Relaxed structures: La14YAl

One point defect at a time was put into La14YAl: La vacancy (site 1 of 5); La vacancy (site 3 of 5). The perfect cell has 32 atoms. Its lattice was held, and the atoms relaxed.

La14YAl (P4/mmm), relaxed in r2SCAN+rVV10+SOC:
{"group": "P4/mmm", "cell": {"a": 7.289, "c": 10.24}, "sites": [["Al", "1d", 0.5, 0.5, 0.5], ["La", "1a", 0, 0, 0], ["La", "1c", 0.5, 0.5, 0], ["La", "2e", 0, 0.5, 0.5], ["La", "2f", 0, 0.5, 0], ["La", "8r", 0.2634, 0.2634, 0.2584], ["Y", "1b", 0, 0, 0.5]]}

A neutral La vacancy (site 1 of 5) in La14YAl (P4/mmm), 32-atom cell, relaxed in r2SCAN:
{"group": "I4/mmm", "cell": {"a": 10.411, "c": 20.667}, "sites": [["Al", "4d", 0, 0.5, 0.25], ["La", "2b", 0, 0, 0.5], ["La", "4c", 0, 0.5, 0], ["La", "8f", 0.25, 0.25, 0.25], ["La", "8h", 0.2319, 0.2319, 0], ["La", "16n", 0, 0.2682, 0.3706], ["La", "16n", 0, 0.2757, 0.1326], ["Y", "4e", 0, 0, 0.255]]}

A neutral La vacancy (site 1 of 5) in La14YAl (P4/mmm), 32-atom cell, relaxed in PBEsol:
{"group": "I4/mmm", "cell": {"a": 10.134, "c": 20.081}, "sites": [["Al", "4d", 0, 0.5, 0.25], ["La", "2b", 0, 0, 0.5], ["La", "4c", 0, 0.5, 0], ["La", "8f", 0.25, 0.25, 0.25], ["La", "8h", 0.2425, 0.2425, 0], ["La", "16n", 0, 0.2634, 0.3711], ["La", "16n", 0, 0.2641, 0.13], ["Y", "4e", 0, 0, 0.2526]]}

A neutral La vacancy (site 1 of 5) in La14YAl (P4/mmm), 32-atom cell, relaxed in r2SCAN+rVV10+SOC:
{"group": "I4/mmm", "cell": {"a": 10.308, "c": 20.48}, "sites": [["Al", "4d", 0, 0.5, 0.25], ["La", "2b", 0, 0, 0.5], ["La", "4c", 0, 0.5, 0], ["La", "8f", 0.25, 0.25, 0.25], ["La", "8h", 0.2293, 0.2293, 0], ["La", "16n", 0, 0.268, 0.3711], ["La", "16n", 0, 0.2747, 0.1322], ["Y", "4e", 0, 0, 0.2554]]}

A neutral La vacancy (site 3 of 5) in La14YAl (P4/mmm), 32-atom cell, relaxed in r2SCAN:
{"group": "Fmmm", "cell": {"a": 14.723, "b": 14.723, "c": 20.667}, "sites": [["Al", "8h", 0, 0.2369, 0], ["La", "4a", 0, 0, 0], ["La", "8c", 0, 0.25, 0.25], ["La", "8d", 0.25, 0, 0.25], ["La", "8e", 0.25, 0.25, 0], ["La", "8f", 0.25, 0.25, 0.25], ["La", "8i", 0, 0, 0.2561], ["La", "32p", 0.1119, 0.1277, 0.3901], ["La", "32p", 0.1152, 0.1303, 0.121], ["Y", "8g", 0.2407, 0, 0]]}

A neutral La vacancy (site 3 of 5) in La14YAl (P4/mmm), 32-atom cell, relaxed in PBEsol:
{"group": "Fmmm", "cell": {"a": 14.331, "b": 14.331, "c": 20.081}, "sites": [["Al", "8h", 0, 0.239, 0], ["La", "4a", 0, 0, 0], ["La", "8c", 0, 0.25, 0.25], ["La", "8d", 0.25, 0, 0.25], ["La", "8e", 0.25, 0.25, 0], ["La", "8f", 0.25, 0.25, 0.25], ["La", "8i", 0, 0, 0.254], ["La", "32p", 0.1138, 0.127, 0.3869], ["La", "32p", 0.1177, 0.1297, 0.1221], ["Y", "8g", 0.2423, 0, 0]]}

A neutral La vacancy (site 3 of 5) in La14YAl (P4/mmm), 32-atom cell, relaxed in r2SCAN+rVV10+SOC:
{"group": "Fmmm", "cell": {"a": 14.578, "b": 14.578, "c": 20.48}, "sites": [["Al", "8h", 0, 0.2374, 0], ["La", "4a", 0, 0, 0], ["La", "8c", 0, 0.25, 0.25], ["La", "8d", 0.25, 0, 0.25], ["La", "8e", 0.25, 0.25, 0], ["La", "8f", 0.25, 0.25, 0.25], ["La", "8i", 0, 0, 0.2556], ["La", "32p", 0.1118, 0.1269, 0.3897], ["La", "32p", 0.1157, 0.1303, 0.1215], ["Y", "8g", 0.241, 0, 0]]}
